Relaxed structures from a DFT study of interstitial Co in MgO (Fm-3m)

They can include metastable forms and reference structures, such as a clean host or a free molecule. Learned potentials proposed many of the starting structures, and made any amorphous part.

A periodic cell (CoMg39O39, charge +3, atomic moments summing to 3.8 μB), relaxed in r2SCAN:
79
Lattice="-6.306 4.204 6.306 -6.306 -6.306 4.204 6.306 4.204 6.306" pbc="T T T"
Mg -1.9 -0.181 1.845
O -2.092 -2.114 2.086
O 0.036 -0.003 2.076
Co -3.152 1.052 3.456
Mg -4.208 -4.231 4.188
O -4.215 -2.196 4.193
Mg -2.08 -2.18 4.192
O -2.014 -0.059 4.18
Mg 0.102 -0.005 4.188
O 0.114 2.124 4.189
Mg 2.145 2.103 4.189
O -4.28 2.175 4.176
Mg -4.601 -0.384 4.422
Mg -1.7 2.483 4.425
Mg -6.231 -4.217 6.284
O -4.186 -4.221 6.283
Mg -4.177 -2.175 6.335
O -6.312 -2.111 6.283
O -2.105 -2.081 6.266
Mg -6.386 0.025 6.339
O -4.21 0.004 6.27
Mg -2.085 0.004 6.339
O 0 0.028 6.273
O -6.301 2.105 6.268
Mg -4.21 2.122 6.338
O -2.085 2.117 6.278
O 2.129 2.133 6.323
Mg 0.089 2.105 6.361
O -4.175 -2.083 8.375
Mg -2.093 -2.093 8.369
O -8.386 -2.009 8.389
Mg -6.199 -2.002 8.376
Mg -8.412 0.024 8.39
O -6.291 0.023 8.382
Mg -4.182 0.018 8.375
O -2.092 0.015 8.374
Mg 0 0 8.384
Mg 2.113 2.044 8.402
Mg -6.261 2.082 8.391
O -4.188 2.106 8.378
Mg -2.101 2.11 8.391
O 0.018 2.123 8.418
Mg -4.184 4.206 8.382
O -2.11 4.199 8.39
Mg -0.066 4.21 8.393
O 2.158 4.263 8.485
Mg -4.191 -2.1 10.436
O -2.096 -2.104 10.444
Mg -6.34 0.004 10.449
O -4.209 -0.003 10.446
Mg -2.117 -0.019 10.429
Mg -4.195 2.139 10.446
O -10.496 -2.11 10.462
O -6.286 -2.102 10.498
Mg -8.416 -2.032 10.55
O -8.407 0 10.491
O -0.034 -0.035 10.51
Mg -0.105 1.992 10.492
O -6.295 2.108 10.488
O -2.128 2.062 10.514
O -4.184 4.209 10.493
Mg -2.137 4.2 10.486
O -0.107 4.194 10.5
O -2.114 6.315 10.478
Mg -0.093 6.327 10.482
Mg -4.395 0.191 12.358
Mg -2.107 6.278 12.55
Mg -8.417 0.002 12.594
O -6.331 0.002 12.582
Mg -6.339 2.15 12.585
O -4.205 2.127 12.586
Mg -2.111 2.166 12.591
Mg -4.2 4.22 12.593
O -2.121 4.218 12.596
O -2.154 -0.063 12.685
O -6.3 2.106 14.67
Mg -4.213 2.192 14.682
O -4.213 4.213 14.695
Mg -6.263 2.096 16.741

A periodic cell (CoMg39O39, charge +1, atomic moments summing to 1.9 μB), relaxed in r2SCAN:
79
Lattice="-6.306 4.204 6.306 -6.306 -6.306 4.204 6.306 4.204 6.306" pbc="T T T"
O -2.063 -2.16 2.129
Mg -1.94 -0.169 2.079
O 0.05 -0.049 2.126
Mg -4.195 -4.231 4.211
O -4.195 -2.158 4.24
Mg -2.098 -2.143 4.231
Mg 0.033 -0.014 4.23
O 0.051 2.086 4.239
Mg 2.124 2.083 4.23
O -2.049 -0.058 4.251
Mg -4.239 -0.167 4.358
O -4.231 2.114 4.383
Mg -1.937 2.126 4.361
O -8.217 -4.192 6.286
Mg -6.23 -4.223 6.312
O -4.185 -4.226 6.323
O -6.275 -2.114 6.314
Mg -4.194 -2.148 6.349
O -2.126 -2.107 6.33
Mg -6.314 -0.017 6.324
O -4.197 -0.029 6.348
Mg -2.103 -0.001 6.343
O -0.003 0.014 6.328
O -6.305 2.085 6.333
O 2.124 2.069 6.327
Mg -6.278 4.183 6.304
O -4.194 4.196 6.326
Mg -2.112 4.187 6.337
O 0.004 4.191 6.319
Mg 2.116 4.167 6.315
O 4.22 4.178 6.334
Mg -4.201 2.096 6.369
O -2.073 2.091 6.351
Mg 0.046 2.091 6.36
O -8.395 -2.131 8.42
Mg -6.277 -2.124 8.402
O -4.191 -2.135 8.428
Mg -2.105 -2.127 8.439
Mg -8.423 -0.032 8.391
O -6.314 -0.032 8.391
Mg -4.186 -0.034 8.39
O -2.084 -0.026 8.421
Mg 0.011 -0.014 8.436
Mg -6.267 2.049 8.41
Mg 2.114 2.021 8.433
O -4.184 2.093 8.402
Mg -2.07 2.079 8.42
O 0.01 2.069 8.436
O 2.08 4.012 8.399
Mg -4.184 4.206 8.402
O -2.098 4.181 8.428
Mg -0.006 4.171 8.432
Co 2.799 5.612 9.096
Mg -6.433 -0.069 10.389
O -4.213 -0.008 10.387
Mg -4.149 2.214 10.396
O -8.429 -0.026 10.503
Mg -2.075 -0.028 10.511
O 0.027 -0.03 10.516
O -2.103 2.083 10.52
Mg -0.003 2.061 10.527
O -4.19 4.214 10.505
Mg -2.083 4.199 10.523
O 0.014 4.182 10.529
O -2.094 6.288 10.534
Mg -0.006 6.287 10.537
O -6.257 2.037 10.56
Mg -4.734 0.511 12.092
Mg -8.439 -0.02 12.634
O -6.44 -0.003 12.606
Mg -2.075 2.092 12.621
O -4.215 2.217 12.602
Mg -4.194 4.218 12.62
O -2.092 4.185 12.616
Mg -2.088 6.272 12.617
Mg -6.433 2.217 12.669
O -6.303 2.084 14.715
Mg -4.195 2.091 14.734
O -4.197 4.175 14.724

A periodic cell (CoMg39O39, charge -1), relaxed in r2SCAN:
79
Lattice="-6.306 4.204 6.306 -6.306 -6.306 4.204 6.306 4.204 6.306" pbc="T T T"
O -2.11 -2.118 2.112
Mg -2.095 -0.003 2.091
O 0.045 -0.038 2.104
Co -3.172 1.892 3.13
Mg -4.193 -4.231 4.163
O -4.203 -2.116 4.212
Mg -2.111 -2.109 4.209
Mg -4.221 -0.004 4.213
Mg 0.01 -0.019 4.198
O 0.125 2.108 4.249
Mg 2.135 2.089 4.21
O -2.02 -0.095 4.29
O -4.474 2.017 4.466
Mg -1.751 2.259 4.547
Mg -6.228 -4.232 6.276
O -4.188 -4.213 6.295
O -6.279 -2.117 6.311
Mg -4.199 -2.11 6.299
O -2.124 -2.117 6.327
Mg -6.326 -0.019 6.299
O -4.201 -0.033 6.341
Mg -2.107 -0.011 6.32
O -0.009 0.03 6.318
O 2.123 2.066 6.306
O -4.189 4.192 6.321
O 0.012 4.2 6.32
Mg 2.115 4.181 6.31
O 4.197 4.164 6.269
O -6.375 2.085 6.36
Mg -4.235 2.087 6.365
O -2.058 2.11 6.424
Mg 0.091 2.095 6.403
Mg -2.107 4.243 6.366
O 2.029 4.07 8.341
Mg -6.239 -2.061 8.395
O -4.187 -2.117 8.406
Mg -2.106 -2.12 8.41
Mg -8.424 -0.006 8.38
O -6.304 0.015 8.381
Mg -4.206 -0.01 8.382
O -2.101 -0.02 8.399
Mg 0.026 -0.039 8.402
Mg -6.325 2.098 8.405
O -4.196 2.097 8.398
Mg -2.079 2.086 8.434
O 0.008 2.062 8.435
Mg 2.114 2.068 8.426
Mg -4.196 4.198 8.396
O -2.106 4.196 8.424
Mg -0.002 4.176 8.428
O -8.268 -1.991 8.539
Mg -6.405 -0.013 10.406
O -4.251 -0.002 10.386
Mg -2.076 -0.032 10.447
O 0.07 -0.029 10.447
Mg -4.207 2.158 10.435
O -8.432 0.018 10.513
O -6.317 2.067 10.487
O -2.118 2.078 10.49
Mg -0.006 2.064 10.523
O -4.202 4.217 10.472
Mg -2.114 4.165 10.527
O -0.048 4.155 10.513
O -2.118 6.28 10.513
Mg -0.073 6.282 10.531
Mg -4.579 0.226 12.242
O -1.823 -0.088 12.352
O -4.355 2.225 12.464
Mg -8.442 -0.005 12.614
O -6.437 -0.003 12.563
Mg -6.385 2.166 12.608
Mg -4.201 4.197 12.596
O -2.114 4.163 12.607
Mg -2.115 6.285 12.627
Mg 0.007 8.385 12.598
Mg -2.145 1.943 12.657
Mg -4.158 1.946 14.663
O -6.329 2.085 14.693
O -4.192 4.168 14.689

A periodic cell (CoMg39O39, atomic moments summing to 1 μB), relaxed in r2SCAN:
79
Lattice="-6.306 4.204 6.306 -6.306 -6.306 4.204 6.306 4.204 6.306" pbc="T T T"
O -2.106 -2.122 2.08
Mg -2.083 -0.019 2.067
O 0.03 -0.005 2.069
Co -3.148 1.04 4.079
Mg -4.216 -4.234 4.186
O -4.248 -2.227 4.204
Mg -2.079 -2.165 4.192
O -1.866 -0.221 4.171
Mg 0.078 -0.023 4.186
O 0.13 2.14 4.193
Mg 2.135 2.098 4.198
Mg -4.598 -0.379 4.314
Mg -1.718 2.481 4.284
Mg -6.281 -4.225 6.268
O -4.196 -4.218 6.295
Mg -4.193 -2.156 6.338
O -6.309 -2.105 6.292
O -2.112 -2.116 6.296
Mg -6.368 0.017 6.34
Mg -2.102 0.009 6.257
O 0.021 0.011 6.294
O -6.332 2.099 6.293
Mg -4.199 2.096 6.251
Mg 0.054 2.101 6.342
O 2.114 2.084 6.291
Mg 2.103 4.19 6.294
O 4.198 4.197 6.295
O -4.296 -0.082 6.36
O -2.014 2.189 6.351
O 2.029 4.137 8.331
O -4.177 -2.096 8.413
Mg -2.105 -2.082 8.39
O -8.371 -1.977 8.394
Mg -6.201 -1.995 8.392
Mg -8.413 0.029 8.399
O -6.302 0.028 8.41
Mg -4.191 0.02 8.396
O -2.113 0.015 8.376
Mg -0.017 -0.004 8.379
Mg -6.295 2.109 8.395
O -4.193 2.104 8.369
Mg -2.103 2.114 8.386
O -0.001 2.091 8.421
Mg 2.103 2.083 8.384
Mg -4.196 4.196 8.377
O -2.109 4.221 8.4
Mg -0.024 4.205 8.373
O -10.503 -2.089 10.488
Mg -8.409 -2.05 10.537
O -6.306 -2.091 10.47
O -8.409 0.001 10.503
Mg -6.297 0.003 10.501
O -4.198 -0.014 10.491
Mg -2.115 -0.022 10.484
O -0.012 -0.032 10.478
Mg -0.109 1.99 10.493
O -6.255 2.061 10.493
Mg -4.199 2.085 10.488
O -2.131 2.088 10.475
O -4.187 4.193 10.487
Mg -2.138 4.197 10.491
O -0.136 4.163 10.505
O -2.12 6.313 10.497
Mg -0.074 6.326 10.487
O 1.877 6.515 10.468
O -2.033 0.061 12.533
Mg -8.412 0.002 12.6
O -6.333 -0.007 12.584
Mg -4.224 0.009 12.575
Mg -6.31 2.105 12.591
O -4.202 2.12 12.582
Mg -2.118 2.119 12.574
Mg -4.2 4.2 12.596
O -2.119 4.208 12.598
Mg -2.113 6.307 12.6
O -6.354 2.14 14.69
Mg -4.229 2.161 14.685
O -4.213 4.21 14.694
Mg -6.307 2.089 16.785

A periodic cell (CoMg39O39, charge +2, atomic moments summing to 2.9 μB), relaxed in r2SCAN:
79
Lattice="-6.306 4.204 6.306 -6.306 -6.306 4.204 6.306 4.204 6.306" pbc="T T T"
Mg -1.908 -0.168 1.864
O -2.091 -2.118 2.077
O 0.041 -0.005 2.068
Co -3.151 1.035 3.41
Mg -4.207 -4.221 4.188
O -4.222 -2.18 4.195
Mg -2.077 -2.149 4.195
O -1.976 -0.094 4.224
Mg 0.072 -0.009 4.192
O 0.098 2.13 4.192
Mg 2.136 2.103 4.189
O -4.308 2.205 4.213
Mg -4.567 -0.338 4.408
Mg -1.749 2.443 4.402
Mg -6.255 -4.215 6.281
O -4.191 -4.215 6.287
Mg -4.181 -2.166 6.335
O -6.307 -2.105 6.286
O -2.107 -2.098 6.283
Mg -6.378 0.02 6.337
O -4.216 -0.005 6.284
Mg -2.081 -0.002 6.311
O 0.015 0.025 6.288
O -6.314 2.103 6.284
Mg -4.212 2.123 6.306
O -2.08 2.121 6.287
O 2.125 2.122 6.309
Mg 0.075 2.104 6.351
O -4.18 -2.086 8.386
Mg -2.093 -2.092 8.373
O -8.38 -2.017 8.393
Mg -6.214 -2.016 8.383
Mg -8.415 0.021 8.391
O -6.294 0.017 8.386
Mg -4.182 0.018 8.375
O -2.095 0.015 8.376
Mg 0.001 0.001 8.383
Mg -6.263 2.084 8.391
O -4.188 2.107 8.375
Mg -2.1 2.109 8.384
O 0.013 2.116 8.412
Mg 2.113 2.062 8.395
Mg -4.188 4.209 8.382
O -2.106 4.204 8.391
Mg -0.044 4.21 8.387
O 2.119 4.227 8.425
O -2.094 -2.106 10.447
O -4.207 0.002 10.449
O -10.495 -2.094 10.48
O -6.294 -2.098 10.492
Mg -4.195 -2.101 10.46
Mg -8.414 -2.038 10.545
O -8.406 0.007 10.492
Mg -6.333 0.007 10.458
Mg -2.111 -0.013 10.451
O -0.022 -0.024 10.499
Mg -0.092 2.01 10.491
O -6.282 2.095 10.488
Mg -4.197 2.136 10.453
O -2.125 2.075 10.499
O -4.191 4.21 10.49
Mg -2.133 4.201 10.486
O -0.099 4.187 10.502
O -2.109 6.311 10.482
Mg -0.061 6.329 10.488
Mg -4.377 0.176 12.388
Mg -8.413 0.004 12.597
O -6.333 0.004 12.579
O -2.118 -0.024 12.629
Mg -6.334 2.144 12.589
O -4.205 2.131 12.582
Mg -2.11 2.143 12.586
Mg -4.2 4.213 12.596
O -2.118 4.212 12.595
Mg -2.106 6.28 12.553
O -6.311 2.118 14.676
Mg -4.215 2.161 14.689
O -4.208 4.21 14.697
Mg -6.264 2.099 16.746

A periodic cell (CoMg39O39, charge +2, atomic moments summing to 2.9 μB), relaxed in r2SCAN:
79
Lattice="-6.306 4.204 6.306 -6.306 -6.306 4.204 6.306 4.204 6.306" pbc="T T T"
O -2.073 -2.123 2.07
Mg -2.098 -0.003 2.1
O -0.003 -0.004 2.105
Mg -4.224 -4.299 4.108
O -4.182 -2.128 4.126
Mg -1.994 -2.101 4.1
Mg -4.197 -0.002 4.161
O -2.098 -0.029 4.204
Mg 0.006 -0.006 4.206
O -4.207 2.09 4.206
Mg -2.136 2.054 4.208
O -0.003 2.088 4.215
Mg 2.108 2.06 4.223
Mg -3.811 -2.488 5.924
Mg -6.533 0.228 6.157
Mg -6.316 -4.251 6.309
O -4.182 -4.285 6.297
O -6.401 -2.148 6.277
O -2.014 -2.124 6.29
Mg -2.048 0.004 6.3
O 0.012 -0.01 6.303
O -4.163 0.081 6.266
O -6.317 2.146 6.295
Mg -4.194 2.145 6.294
O -2.097 2.098 6.308
Mg 0.006 2.061 6.345
O 2.092 2.107 6.309
O -4.21 4.189 6.303
Mg -2.145 4.192 6.355
O -0.017 4.199 6.361
Mg 2.105 4.204 6.363
Co -5.08 -1.24 7.171
O -8.455 -2.109 8.432
Mg -2.055 -2.107 8.422
O -6.249 -0.055 8.357
Mg -8.439 -0.008 8.394
O -2.094 0 8.415
Mg 0.004 -0.011 8.403
Mg -6.288 2.132 8.389
O -4.19 2.14 8.418
Mg -2.062 2.123 8.408
O 0.008 2.088 8.412
Mg 2.108 2.088 8.387
Mg -4.212 4.188 8.415
O -2.094 4.187 8.418
Mg 0.019 4.181 8.425
O 2.11 4.19 8.412
O -4.17 -2.137 8.5
Mg -6.532 -2.263 8.643
Mg -4.053 0.216 8.639
O -2.107 -2.089 10.513
Mg -0.008 -2.1 10.509
O -8.406 0.001 10.51
Mg -6.294 -0.005 10.545
O 0.012 -0.008 10.515
O -6.274 2.081 10.482
O -2.108 2.094 10.513
Mg -0.012 2.084 10.476
O -4.211 4.203 10.516
Mg -2.137 4.186 10.488
O -0.003 4.199 10.509
O -2.096 6.301 10.503
Mg 0.018 6.341 10.483
O -4.196 0.01 10.563
Mg -2.067 -0.004 10.559
Mg -4.202 2.143 10.56
Mg -8.303 -0.095 12.632
O -6.278 -0.017 12.619
Mg -4.193 -0.009 12.627
O -2.098 -0.01 12.633
Mg -6.275 2.099 12.609
O -4.209 2.098 12.62
Mg -2.156 2.086 12.616
Mg -4.214 4.204 12.617
O -2.148 4.214 12.604
Mg -2.15 6.357 12.603
O -6.297 2.106 14.712
Mg -4.216 2.087 14.702
O -4.207 4.191 14.695

A periodic cell (CoMg39O39, charge +1, atomic moments summing to 2 μB), relaxed in r2SCAN:
79
Lattice="-6.306 4.204 6.306 -6.306 -6.306 4.204 6.306 4.204 6.306" pbc="T T T"
O -2.063 -2.094 2.15
O 0.017 -0.014 2.113
Mg -2.026 0.055 2.186
Mg 2.078 2.05 4.15
Mg -2.096 -2.103 4.247
Mg -4.188 -0.001 4.237
O -2.102 -0.016 4.231
Mg 0.01 -0.016 4.233
O -4.183 2.091 4.204
Mg -2.108 2.092 4.215
O -0.047 2.085 4.175
Mg -4.2 -4.283 4.281
O -4.219 -2.132 4.32
O 1.845 1.834 6.074
Mg -6.305 -4.221 6.316
O -4.2 -4.239 6.325
O -6.312 -2.127 6.328
Mg -4.194 -2.132 6.341
O -2.106 -2.141 6.333
Mg -6.237 -0.074 6.323
O -0.046 -0.065 6.332
O -4.184 -0.021 6.315
Mg -2.104 -0.039 6.321
O -6.197 2.064 6.302
Mg -4.172 2.092 6.307
O -2.11 2.083 6.321
Mg -0.079 2.056 6.298
Mg -6.275 4.192 6.324
O -4.192 4.181 6.325
Mg -2.108 4.194 6.316
O 4.245 4.212 6.342
Co 2.862 2.838 7.077
O -8.423 -2.111 8.42
Mg -6.359 -2.134 8.388
O -4.224 -2.101 8.395
Mg -2.107 -2.135 8.427
Mg -0.045 -0.069 8.414
Mg -8.415 -0.009 8.419
O -6.303 -0.011 8.416
Mg -4.194 0.045 8.364
O -2.116 -0.029 8.431
Mg -6.274 2.099 8.433
O -4.188 2.089 8.406
Mg -2.105 2.081 8.424
Mg -4.199 4.165 8.419
O -2.092 4.181 8.409
Mg 0.005 4.183 8.412
O 2.126 4.223 8.45
O -0.035 2.07 8.45
Mg 1.895 1.879 8.759
Mg -4.414 -1.785 10.324
O -6.345 -2.091 10.504
O -8.426 -0.001 10.525
Mg -2.091 0.002 10.524
O 0.008 -0.014 10.523
Mg -6.371 0.051 10.517
O -4.219 0.08 10.502
O -6.317 2.097 10.524
Mg -4.209 2.1 10.514
O -2.104 2.082 10.529
O -4.196 4.141 10.484
Mg -2.11 4.149 10.48
O 0.012 4.182 10.523
O -2.065 6.266 10.491
Mg 0.074 6.285 10.455
Mg -0.058 2.084 10.586
Mg -1.758 6.09 12.423
Mg -8.398 -0.027 12.624
O -6.292 -0.019 12.602
Mg -4.19 0.012 12.622
O -2.102 0.001 12.615
Mg -6.319 2.08 12.627
O -4.21 2.083 12.632
Mg -2.115 2.081 12.632
Mg -4.229 4.114 12.609
O -2.068 4.156 12.614
O -6.308 2.06 14.737
Mg -4.202 2.082 14.736
O -4.221 4.155 14.757

A periodic cell (CoMg39O39, atomic moments summing to 1 μB), relaxed in r2SCAN:
79
Lattice="-6.306 4.204 6.306 -6.306 -6.306 4.204 6.306 4.204 6.306" pbc="T T T"
O -2.134 -2.121 2.144
Mg -2.073 -0.04 2.08
O -0.008 -0.037 2.098
Mg -4.087 -0.046 4.099
O -4.197 -2.118 4.222
Mg -2.087 -2.105 4.247
O -2.071 -0.021 4.194
Mg -0.007 -0.029 4.181
O -4.209 2.049 4.212
Mg -2.094 2.073 4.231
O -0.007 2.073 4.233
Mg 2.107 2.06 4.224
Mg -4.262 -4.215 4.287
Mg -5.844 0.346 5.91
O -6.209 2.21 6.246
Mg -6.307 -4.245 6.347
O -4.204 -4.235 6.336
O -6.241 -2.212 6.343
Mg -4.19 -2.126 6.341
O -2.091 -2.122 6.321
O -4.049 -0.001 6.279
Mg -2.062 -0.018 6.323
O -0.025 -0.022 6.316
O -2.073 2.086 6.342
Mg -0.005 2.084 6.325
O 2.063 2.1 6.319
Mg -4.098 2.185 6.328
Mg -6.299 4.204 6.32
O -4.19 4.221 6.335
Mg -2.087 4.184 6.347
O 0.004 4.175 6.345
Mg 2.123 4.177 6.307
O 4.219 4.161 6.308
Co -7.324 -0.472 7.059
O -4.169 -2.142 8.426
Mg -2.096 -2.13 8.42
Mg -4.162 -0.035 8.429
O -2.087 -0.03 8.431
Mg -0.02 -0.011 8.444
Mg -6.314 2.003 8.386
O -4.186 2.076 8.399
Mg -2.09 2.071 8.438
O -0.01 2.078 8.427
Mg 2.063 2.09 8.404
Mg -4.224 4.178 8.426
O -2.104 4.174 8.421
Mg 0.006 4.175 8.394
O 2.128 4.177 8.384
O -8.483 -2.191 8.504
Mg -6.272 -2.164 8.476
O -6.151 -0.074 8.58
Mg -8.645 0.037 8.683
O 0.061 4.207 10.394
Mg -0.01 6.37 10.433
O -4.165 -0.023 10.543
Mg -2.095 -0.04 10.519
O -0.013 -0.024 10.548
O -6.315 2.075 10.519
Mg -4.223 2.082 10.496
O -2.105 2.065 10.518
O -4.268 4.171 10.469
Mg -2.118 4.178 10.483
O -2.083 6.292 10.497
O -8.427 -0.011 10.599
Mg -6.275 -0.024 10.551
Mg -0.007 2.091 10.554
O -2.441 4.228 12.41
Mg -8.421 -0.023 12.635
O -6.306 -0.017 12.604
Mg -4.214 -0.045 12.61
O -2.11 -0.049 12.631
O -4.256 2.048 12.623
Mg -2.226 1.961 12.581
Mg -6.319 2.083 12.608
Mg -4.323 4.183 12.6
Mg -2.1 6.231 12.612
O -6.305 2.107 14.709
Mg -4.222 2.073 14.731
O -4.281 4.186 14.767

A periodic cell (CoMg39O39, atomic moments summing to 1 μB), relaxed in r2SCAN:
79
Lattice="-6.306 4.204 6.306 -6.306 -6.306 4.204 6.306 4.204 6.306" pbc="T T T"
Mg -2.051 0.04 2.131
O 0.016 -0.003 2.097
O -1.997 -2.094 2.171
Mg 2.097 2.052 4.104
Mg -2.094 -2.099 4.218
Mg -4.181 -0.003 4.229
O -2.081 -0.008 4.234
Mg 0.016 -0.015 4.218
O -4.191 2.11 4.229
Mg -2.093 2.087 4.215
O -0.023 2.085 4.173
Mg -4.175 -4.337 4.317
O -4.223 -2.143 4.353
O 2.036 1.873 5.982
Mg -6.308 -4.218 6.313
O -4.194 -4.248 6.316
O -6.32 -2.113 6.334
Mg -4.196 -2.114 6.33
O -2.092 -2.126 6.312
Mg -6.289 -0.021 6.319
O -4.197 -0.002 6.304
Mg -2.093 -0.012 6.304
O -0.01 -0.045 6.329
O -6.277 2.078 6.293
Mg -4.191 2.088 6.302
O -2.083 2.087 6.31
Mg 0.04 2.075 6.312
Mg -6.292 4.185 6.304
O -4.193 4.155 6.336
Mg -2.077 4.176 6.311
Co 2.584 2.797 7.409
O -4.21 -2.095 8.35
O -8.41 -2.114 8.42
Mg -6.336 -2.123 8.395
Mg -2.096 -2.134 8.388
Mg -0.096 -0.116 8.399
Mg -8.416 0.015 8.414
O -6.298 -0.01 8.408
Mg -4.205 0.033 8.357
O -2.132 -0.024 8.397
Mg -6.285 2.099 8.422
O -4.198 2.081 8.396
Mg -2.123 2.086 8.411
Mg -4.196 4.149 8.416
O -2.084 4.18 8.401
Mg 0.073 4.16 8.397
O -0.133 2.022 8.5
O 2.158 4.36 8.539
Mg 1.715 1.668 8.873
Mg -4.259 -1.87 10.303
O -2.027 -2.038 10.438
O -6.305 -2.086 10.488
O -8.415 -0.015 10.521
Mg -6.331 0.019 10.508
Mg -2.086 0.007 10.508
O 0.034 0.003 10.514
O -4.204 0.053 10.484
O -6.294 2.091 10.528
Mg -4.206 2.091 10.513
O -2.128 2.088 10.54
O -4.197 4.13 10.46
Mg -2.107 4.178 10.49
O 0.005 4.177 10.524
O -2.068 6.276 10.466
Mg 0.035 6.275 10.477
Mg -0.104 2.108 10.621
Mg -1.967 6.244 12.491
Mg -8.373 -0.031 12.608
O -6.289 -0.016 12.598
Mg -4.185 0.028 12.625
O -2.081 0.014 12.608
Mg -6.3 2.076 12.61
O -4.2 2.088 12.625
Mg -2.118 2.094 12.643
Mg -4.204 4.149 12.61
O -2.083 4.181 12.617
O -6.304 2.054 14.707
Mg -4.199 2.056 14.735
O -4.233 4.055 14.784

A periodic cell (CoMg39O39, charge +2, atomic moments summing to 2.9 μB), relaxed in r2SCAN:
79
Lattice="-6.306 4.204 6.306 -6.306 -6.306 4.204 6.306 4.204 6.306" pbc="T T T"
O -2.085 -2.124 2.127
O 0.029 -0.014 2.115
Mg -1.921 0.161 2.293
Mg -4.202 -0.013 4.245
O -2.101 -0.015 4.24
O -4.188 2.073 4.19
Mg -2.112 2.112 4.243
O -0.019 2.079 4.205
Mg 2.084 2.057 4.172
Mg -4.202 -4.286 4.276
O -4.225 -2.132 4.286
Mg -2.108 -2.113 4.256
Mg 0.031 -0.02 4.255
O 1.985 1.981 6.227
Mg -6.277 -4.2 6.315
O -4.202 -4.235 6.326
O -6.312 -2.131 6.32
Mg -4.195 -2.133 6.328
O -2.103 -2.135 6.32
Mg -6.236 -0.084 6.321
O -4.188 -0.026 6.312
Mg -2.101 -0.03 6.321
O -0.013 -0.036 6.332
O -6.22 2.061 6.301
Mg -4.176 2.087 6.305
O -2.109 2.078 6.319
Mg -0.063 2.062 6.307
Mg -6.263 4.181 6.313
O -4.2 4.176 6.316
Mg -2.121 4.186 6.318
O -0.052 4.199 6.301
O 4.225 4.192 6.312
Co 3.063 3.013 7.246
O -8.427 -2.121 8.417
Mg -6.369 -2.136 8.374
O -4.223 -2.118 8.39
Mg -2.107 -2.134 8.383
Mg -8.414 -0.053 8.424
Mg -0.06 -0.085 8.415
O -6.309 -0.017 8.415
Mg -4.196 0.041 8.36
O -2.121 -0.04 8.425
Mg -6.263 2.088 8.425
O -4.199 2.089 8.411
Mg -2.119 2.074 8.412
O -0.05 2.068 8.436
Mg -4.196 4.17 8.421
O -2.108 4.178 8.407
Mg -0.042 4.183 8.412
O 2.099 4.189 8.415
Mg 1.843 1.838 8.723
Mg -4.467 -1.815 10.284
Mg 0.072 6.279 10.444
O -8.431 -0.004 10.514
Mg -2.102 0.012 10.511
O -0.003 -0.026 10.519
Mg -6.38 0.051 10.514
O -4.223 0.054 10.502
O -6.326 2.101 10.513
Mg -4.215 2.098 10.514
O -2.116 2.076 10.521
Mg -2.118 4.131 10.465
O -4.2 4.172 10.519
O 0.001 4.178 10.516
O -2.086 6.266 10.482
Mg -0.068 2.08 10.578
Mg -1.773 6.028 12.367
Mg -8.408 -0.03 12.614
O -6.298 -0.029 12.594
Mg -4.202 0.02 12.612
O -2.099 0.007 12.618
Mg -6.314 2.079 12.621
O -4.214 2.082 12.623
Mg -2.12 2.077 12.625
Mg -4.221 4.13 12.618
O -2.085 4.144 12.616
O -6.319 2.052 14.73
Mg -4.211 2.071 14.726
O -4.222 4.147 14.741
